Relaxed structures: In2Sc3Ga2N7

In In2Sc3Ga2N7, every N atom was replaced by P or As. Each began in the structure of In2Sc3Ga2N7, and the atoms and the lattice relaxed within its symmetry.

In2Sc3Ga2P7 (I4mm), unstable to distortion according to a learned potential, relaxed in PBEsol (VASP):
{"group": "I4mm", "cell": {"a": 3.715, "c": 37.728}, "sites": [["Ga", "2a", 0, 0, 0.7129], ["Ga", "2a", 0, 0, 0.856], ["In", "2a", 0, 0, 0.0002], ["In", "2a", 0, 0, 0.4275], ["P", "2a", 0, 0, 0.0736], ["P", "2a", 0, 0, 0.2151], ["P", "2a", 0, 0, 0.3562], ["P", "2a", 0, 0, 0.4996], ["P", "2a", 0, 0, 0.6439], ["P", "2a", 0, 0, 0.7884], ["P", "2a", 0, 0, 0.9233], ["Sc", "2a", 0, 0, 0.144], ["Sc", "2a", 0, 0, 0.2851], ["Sc", "2a", 0, 0, 0.574]]}

In2Sc3Ga2As7 (I4mm), unstable to distortion according to a learned potential, relaxed in PBEsol (VASP):
{"group": "I4mm", "cell": {"a": 3.842, "c": 39.109}, "sites": [["As", "2a", 0, 0, 0.0732], ["As", "2a", 0, 0, 0.2147], ["As", "2a", 0, 0, 0.3563], ["As", "2a", 0, 0, 0.5007], ["As", "2a", 0, 0, 0.6438], ["As", "2a", 0, 0, 0.7881], ["As", "2a", 0, 0, 0.9235], ["Ga", "2a", 0, 0, 0.7138], ["Ga", "2a", 0, 0, 0.856], ["In", "2a", 0, 0, 0.4282], ["In", "2a", 0, 0, 0.999], ["Sc", "2a", 0, 0, 0.1436], ["Sc", "2a", 0, 0, 0.2846], ["Sc", "2a", 0, 0, 0.5745]]}
